Orthorhombic BaZnHgGa2 from first principles

This crystal was built from BaZnInGa2 (Imm2) by replacing In by Hg.

The DFT code relaxed the cell in r2SCAN, with the DFT code's soft PAW datasets, plane waves to 500 eV, Gaussian smearing of 0.1 eV. A copy was also relaxed with the hybrid HSE06, PBEsol and the machine-learned potential PET-OMAD-S.

Computing times, on virtual CPUs of a shared AMD EPYC server
Method | k-points | One run
r2SCAN | 8×8×8 | 81 s on 1 CPU
PBEsol | 8×8×8 | 48 s on 1 CPU
r2SCAN+SOC | 8×8×8 | 82 s on 2 CPUs
HSE06 | 7×7×7 | 73 s on 4 CPUs
HSE12s | 7×7×7 | 75 s on 4 CPUs
PET-OMAD-S | n/a | under 1 s on 1 CPU
One run is the wall time to compute the 5-atom cell from scratch, at fixed geometry with those k-points, plus any analysis of its bands, orbitals and charges, which differs between methods.

HSE06 tends to make a metal's bands too wide and its moments too large, so a GGA is often nearer to measurement. The density of states is a broadened average over interpolated bands, and can be 20% or more from the value at the Fermi level itself.

Formation energy (eV/atom): r2SCAN gives −0.396, HSE06 gives −0.383, PBEsol gives −0.393, PET-OMAD-S gives −0.377
Volume per atom (Å³): r2SCAN gives 23.59, HSE06 gives 24.05, PBEsol gives 22.79, PET-OMAD-S gives 22.80
Bulk modulus (GPa): r2SCAN gives 50, HSE06 gives 46, PBEsol gives 53, PET-OMAD-S gives 49
Density of states at E_F (states/eV per atom): r2SCAN gives 0.39, HSE06 gives 0.36, PBEsol gives 0.41
Shear modulus (GPa): r2SCAN gives 28, HSE06 gives 29, PBEsol gives 28, PET-OMAD-S gives 23
Debye temperature from elasticity (K): r2SCAN gives 223, HSE06 gives 224, PBEsol gives 221, PET-OMAD-S gives 202
Highest phonon at Γ (cm⁻¹): HSE06 gives 173, PBEsol gives 179, PET-OMAD-S gives 174

It has no band gap in r2SCAN. It has none in HSE06 or HSE12s either.

At 0 K, PBEsol finds no imaginary vibration at the zone centre.

The crystal is orthorhombic (Imm2). Its primitive cell in POSCAR format:
BaZnHgGa2
1.0
-4.5774 0 0
0 4.6519 0
2.2887 -2.326 -5.5392
Zn Ga Hg Ba
1 2 1 1
Direct
0.6179 0.6179 0.2358
0.3834 0.3834 0.7668
0.7491 0.2491 0.4982
0.2488 0.7488 0.4976
0.0009 0.0009 0.0018